Relaxed structures: Ti2Ni2GeSi

Films of Ti2Ni2GeSi with (100) faces were cut to different thicknesses. Each has the bulk's composition, and bare surfaces. Indices refer to the conventional cell of the ordered crystal (Pmn21). The in-plane lattice was held at the bulk's, and all atoms relaxed.

The (100) surface of Ti2Ni2GeSi (Pmn21), 3.7 Å film, relaxed in PBEsol (VASP):
12
Lattice="6.1471 0 0 0 7.0112 0 0 0 14.8322" pbc="T T F"
Ge 2.953 0.321 6.229
Ni 0.547 0.786 6.449
Ni 2.515 2.81 6.449
Si 0.204 3.18 6.408
Ti 4.557 5.145 6.593
Ti 1.543 5.285 7.194
Ti 4.604 1.78 7.639
Ti 1.59 1.639 8.239
Ni 5.6 4.292 8.383
Ni 3.632 6.316 8.383
Si 5.943 6.686 8.424
Ge 3.194 3.827 8.603

The (100) surface of Ti2Ni2GeSi (Pmn21), 5.5 Å film, relaxed in PBEsol (VASP):
18
Lattice="6.1471 0 0 0 7.0112 0 0 0 16.6644" pbc="T T F"
Ge 3.436 0.523 6.225
Si 0.133 3.007 6.363
Ni 5.863 0.694 6.494
Ni 2.42 2.695 6.482
Ti 4.577 5.021 6.627
Ti 1.471 5.58 6.632
Ti 1.541 1.395 8.332
Ti 4.618 2.084 8.332
Ni 0.37 4.127 8.332
Ge 2.823 4.073 8.332
Ni 3.395 6.446 8.332
Si 5.854 6.43 8.332
Ti 4.577 5.021 10.038
Ti 1.471 5.58 10.032
Ni 5.863 0.694 10.171
Ni 2.42 2.695 10.182
Si 0.133 3.007 10.301
Ge 3.436 0.523 10.439

The (100) surface of Ti2Ni2GeSi (Pmn21), 7.3 Å film, relaxed in PBEsol (VASP):
24
Lattice="6.1471 0 0 0 7.0112 0 0 0 18.4967" pbc="T T F"
Ge 3.161 0.578 6.251
Si 0.104 2.916 6.357
Ti 4.703 5.044 6.543
Ni 2.402 2.898 6.636
Ti 1.552 5.469 6.557
Ni 5.545 0.603 6.664
Ti 1.401 1.331 8.195
Ti 4.508 2.167 8.207
Ni 3.777 6.569 8.339
Ni 0.604 3.969 8.371
Ge 3.023 4.334 8.354
Si 6.074 6.19 8.363
Ni 5.543 0.463 10.125
Ge 3.125 0.828 10.142
Si 0.073 2.684 10.134
Ni 2.37 3.063 10.157
Ti 4.746 4.837 10.302
Ti 1.639 5.672 10.29
Ni 0.603 4.108 11.833
Ti 4.595 1.963 11.94
Ni 3.745 6.404 11.86
Ti 1.444 1.539 11.954
Si 6.043 6.421 12.139
Ge 2.986 4.084 12.246
